Relaxed structures: ZrIrSn

In ZrIrSn, every Sn atom was replaced by Al, Si, Sb or Pb. Each began in the structure of ZrIrSn, and the atoms and the lattice relaxed within its symmetry.

ZrIrSn (P-62m), unstable to distortion according to a learned potential, relaxed in r2SCAN:
{"group": "P-62m", "cell": {"a": 7.313, "c": 3.746}, "sites": [["Ir", "1a", 0, 0, 0], ["Ir", "2d", "1/3", "2/3", 0.5], ["Sn", "3g", 0, 0.2664, 0.5], ["Zr", "3f", 0, 0.6047, 0]]}

ZrIrSn (P-62m), unstable to distortion according to a learned potential, relaxed in PBEsol:
{"group": "P-62m", "cell": {"a": 7.289, "c": 3.692}, "sites": [["Ir", "1a", 0, 0, 0], ["Ir", "2d", "1/3", "2/3", 0.5], ["Sn", "3g", 0, 0.2672, 0.5], ["Zr", "3f", 0, 0.6047, 0]]}

ZrIrSn (P-62m), unstable to distortion according to a learned potential, relaxed in r2SCAN+SOC:
{"group": "P-62m", "cell": {"a": 7.305, "c": 3.753}, "sites": [["Ir", "1a", 0, 0, 0], ["Ir", "2d", "1/3", "2/3", 0.5], ["Sn", "3g", 0, 0.2663, 0.5], ["Zr", "3f", 0, 0.6046, 0]]}

ZrIrSn (P-62m), unstable to distortion according to a learned potential, relaxed in HSE06:
{"group": "P-62m", "cell": {"a": 7.296, "c": 3.719}, "sites": [["Ir", "1a", 0, 0, 0], ["Ir", "2d", "1/3", "2/3", 0.5], ["Sn", "3g", 0, 0.266, 0.5], ["Zr", "3f", 0, 0.6048, 0]]}

ZrIrAl (P-62m), relaxed in r2SCAN:
{"group": "P-62m", "cell": {"a": 7.021, "c": 3.657}, "sites": [["Al", "3g", 0, 0.252, 0.5], ["Ir", "1a", 0, 0, 0], ["Ir", "2d", "1/3", "2/3", 0.5], ["Zr", "3f", 0, 0.5913, 0]]}

ZrIrAl (P-62m), relaxed in PBEsol:
{"group": "P-62m", "cell": {"a": 7.001, "c": 3.617}, "sites": [["Al", "3g", 0, 0.2541, 0.5], ["Ir", "1a", 0, 0, 0], ["Ir", "2d", "1/3", "2/3", 0.5], ["Zr", "3f", 0, 0.5926, 0]]}

ZrIrAl (P-62m), relaxed in r2SCAN+SOC:
{"group": "P-62m", "cell": {"a": 7.002, "c": 3.673}, "sites": [["Al", "3g", 0, 0.2517, 0.5], ["Ir", "1a", 0, 0, 0], ["Ir", "2d", "1/3", "2/3", 0.5], ["Zr", "3f", 0, 0.5913, 0]]}

ZrIrAl (P-62m), relaxed in HSE06:
{"group": "P-62m", "cell": {"a": 7.074, "c": 3.572}, "sites": [["Al", "3g", 0, 0.2551, 0.5], ["Ir", "1a", 0, 0, 0], ["Ir", "2d", "1/3", "2/3", 0.5], ["Zr", "3f", 0, 0.5926, 0]]}

ZrIrSi (P-62m), unstable to distortion according to a learned potential, relaxed in r2SCAN:
{"group": "P-62m", "cell": {"a": 6.86, "c": 3.668}, "sites": [["Ir", "1a", 0, 0, 0], ["Ir", "2d", "1/3", "2/3", 0.5], ["Si", "3g", 0, 0.2582, 0.5], ["Zr", "3f", 0, 0.6015, 0]]}

ZrIrSi (P-62m), unstable to distortion according to a learned potential, relaxed in PBEsol:
{"group": "P-62m", "cell": {"a": 6.838, "c": 3.626}, "sites": [["Ir", "1a", 0, 0, 0], ["Ir", "2d", "1/3", "2/3", 0.5], ["Si", "3g", 0, 0.2587, 0.5], ["Zr", "3f", 0, 0.6017, 0]]}

ZrIrSi (P-62m), unstable to distortion according to a learned potential, relaxed in r2SCAN+SOC:
{"group": "P-62m", "cell": {"a": 6.816, "c": 3.711}, "sites": [["Ir", "1a", 0, 0, 0], ["Ir", "2d", "1/3", "2/3", 0.5], ["Si", "3g", 0, 0.2577, 0.5], ["Zr", "3f", 0, 0.5993, 0]]}

ZrIrSi (P-62m), unstable to distortion according to a learned potential, relaxed in HSE06:
{"group": "P-62m", "cell": {"a": 6.871, "c": 3.617}, "sites": [["Ir", "1a", 0, 0, 0], ["Ir", "2d", "1/3", "2/3", 0.5], ["Si", "3g", 0, 0.2581, 0.5], ["Zr", "3f", 0, 0.603, 0]]}

ZrIrSb (P-62m), unstable to distortion according to a learned potential, relaxed in PBEsol:
{"group": "P-62m", "cell": {"a": 7.085, "c": 3.979}, "sites": [["Ir", "1a", 0, 0, 0], ["Ir", "2d", "1/3", "2/3", 0.5], ["Sb", "3g", 0, 0.2732, 0.5], ["Zr", "3f", 0, 0.6054, 0]]}

ZrIrSb (P-62m), unstable to distortion according to a learned potential, relaxed in r2SCAN+SOC:
{"group": "P-62m", "cell": {"a": 7.119, "c": 4.028}, "sites": [["Ir", "1a", 0, 0, 0], ["Ir", "2d", "1/3", "2/3", 0.5], ["Sb", "3g", 0, 0.2754, 0.5], ["Zr", "3f", 0, 0.6072, 0]]}

ZrIrSb (P-62m), unstable to distortion according to a learned potential, relaxed in HSE06:
{"group": "P-62m", "cell": {"a": 7.074, "c": 4.016}, "sites": [["Ir", "1a", 0, 0, 0], ["Ir", "2d", "1/3", "2/3", 0.5], ["Sb", "3g", 0, 0.2737, 0.5], ["Zr", "3f", 0, 0.6057, 0]]}

ZrIrPb (P-62m), unstable to distortion according to a learned potential, relaxed in PBEsol:
{"group": "P-62m", "cell": {"a": 7.441, "c": 3.689}, "sites": [["Ir", "1a", 0, 0, 0], ["Ir", "2d", "1/3", "2/3", 0.5], ["Pb", "3g", 0, 0.2705, 0.5], ["Zr", "3f", 0, 0.6053, 0]]}

ZrIrPb (P-62m), unstable to distortion according to a learned potential, relaxed in r2SCAN+SOC:
{"group": "P-62m", "cell": {"a": 7.45, "c": 3.751}, "sites": [["Ir", "1a", 0, 0, 0], ["Ir", "2d", "1/3", "2/3", 0.5], ["Pb", "3g", 0, 0.2699, 0.5], ["Zr", "3f", 0, 0.6057, 0]]}

ZrIrPb (P-62m), unstable to distortion according to a learned potential, relaxed in HSE06:
{"group": "P-62m", "cell": {"a": 7.434, "c": 3.724}, "sites": [["Ir", "1a", 0, 0, 0], ["Ir", "2d", "1/3", "2/3", 0.5], ["Pb", "3g", 0, 0.2694, 0.5], ["Zr", "3f", 0, 0.6055, 0]]}

ZrIrAl (P-62m), held on the lattice of ZrIrSn, relaxed in r2SCAN:
{"group": "P-62m", "cell": {"a": 7.313, "c": 3.746}, "sites": [["Al", "3g", 0, 0.2512, 0.5], ["Ir", "1a", 0, 0, 0], ["Ir", "2d", "1/3", "2/3", 0.5], ["Zr", "3f", 0, 0.5922, 0]]}

ZrIrAl (P-62m), held on the lattice of ZrIrSn, relaxed in PBEsol:
{"group": "P-62m", "cell": {"a": 7.289, "c": 3.692}, "sites": [["Al", "3g", 0, 0.2539, 0.5], ["Ir", "1a", 0, 0, 0], ["Ir", "2d", "1/3", "2/3", 0.5], ["Zr", "3f", 0, 0.5935, 0]]}

ZrIrAl (P-62m), held on the lattice of ZrIrSn, relaxed in r2SCAN+SOC:
{"group": "P-62m", "cell": {"a": 7.305, "c": 3.753}, "sites": [["Al", "3g", 0, 0.2516, 0.5], ["Ir", "1a", 0, 0, 0], ["Ir", "2d", "1/3", "2/3", 0.5], ["Zr", "3f", 0, 0.5929, 0]]}

ZrIrAl (P-62m), held on the lattice of ZrIrSn, relaxed in HSE06:
{"group": "P-62m", "cell": {"a": 7.295, "c": 3.72}, "sites": [["Al", "3g", 0, 0.2524, 0.5], ["Ir", "1a", 0, 0, 0], ["Ir", "2d", "1/3", "2/3", 0.5], ["Zr", "3f", 0, 0.5919, 0]]}
